Relaxed structures: WMoGeSi3

In WMoGeSi3, every Mo atom was replaced by V or Nb. Each began in the structure of WMoGeSi3, and the atoms and the lattice relaxed within its symmetry.

WMoGeSi3 (P4mm), relaxed in PBEsol (our DFT code):
{"group": "P4mm", "cell": {"a": 3.222, "c": 7.916}, "sites": [["Ge", "1b", 0.5, 0.5, 0.1633], ["Mo", "1a", 0, 0, 0.994], ["Si", "1a", 0, 0, 0.3411], ["Si", "1a", 0, 0, 0.6672], ["Si", "1b", 0.5, 0.5, 0.832], ["W", "1b", 0.5, 0.5, 0.5025]]}

WVGeSi3 (P4mm), relaxed in PBEsol (our DFT code):
{"group": "P4mm", "cell": {"a": 3.185, "c": 7.893}, "sites": [["Ge", "1b", 0.5, 0.5, 0.1581], ["Si", "1a", 0, 0, 0.3365], ["Si", "1a", 0, 0, 0.6717], ["Si", "1b", 0.5, 0.5, 0.8357], ["V", "1a", 0, 0, 0.995], ["W", "1b", 0.5, 0.5, 0.503]]}

WNbGeSi3 (P4mm), relaxed in PBE (GPAW):
{"group": "P4mm", "cell": {"a": 3.278, "c": 8.171}, "sites": [["Ge", "1b", 0.5, 0.5, 0.1687], ["Nb", "1a", 0, 0, 0.9946], ["Si", "1a", 0, 0, 0.3437], ["Si", "1a", 0, 0, 0.6642], ["Si", "1b", 0.5, 0.5, 0.826], ["W", "1b", 0.5, 0.5, 0.5028]]}
